Relaxed structures: Ce2O2Te

In Ce2O2Te, every Ce atom was replaced by La or Nd. Each began in the structure of Ce2O2Te, and the atoms and the lattice relaxed within its symmetry.

Ce2O2Te (P-3m1), spin-polarized, relaxed in TM (VASP):
{"group": "P-3m1", "cell": {"a": 4.025, "c": 7.416}, "sites": [["Ce", "2d", "1/3", "2/3", 0.3047], ["O", "2d", "1/3", "2/3", 0.6189], ["Te", "1a", 0, 0, 0]]}

Ce2O2Te (P-3m1), spin-polarized, relaxed in HISS (our DFT code):
{"group": "P-3m1", "cell": {"a": 4.088, "c": 7.512}, "sites": [["Ce", "2d", "1/3", "2/3", 0.3023], ["O", "2d", "1/3", "2/3", 0.6172], ["Te", "1a", 0, 0, 0]]}

La2O2Te (P-3m1), relaxed in TM (VASP):
{"group": "P-3m1", "cell": {"a": 4.129, "c": 7.542}, "sites": [["La", "2d", "1/3", "2/3", 0.3012], ["O", "2d", "1/3", "2/3", 0.6179], ["Te", "1a", 0, 0, 0]]}

La2O2Te (P-3m1), relaxed in r2SCAN (our DFT code):
{"group": "P-3m1", "cell": {"a": 4.157, "c": 7.573}, "sites": [["La", "2d", "1/3", "2/3", 0.3023], ["O", "2d", "1/3", "2/3", 0.6165], ["Te", "1a", 0, 0, 0]]}

La2O2Te (P-3m1), relaxed in HSE06 (our DFT code):
{"group": "P-3m1", "cell": {"a": 4.139, "c": 7.556}, "sites": [["La", "2d", "1/3", "2/3", 0.3025], ["O", "2d", "1/3", "2/3", 0.6165], ["Te", "1a", 0, 0, 0]]}

La2O2Te (P-3m1), relaxed in HISS (our DFT code):
{"group": "P-3m1", "cell": {"a": 4.138, "c": 7.557}, "sites": [["La", "2d", "1/3", "2/3", 0.3023], ["O", "2d", "1/3", "2/3", 0.6166], ["Te", "1a", 0, 0, 0]]}
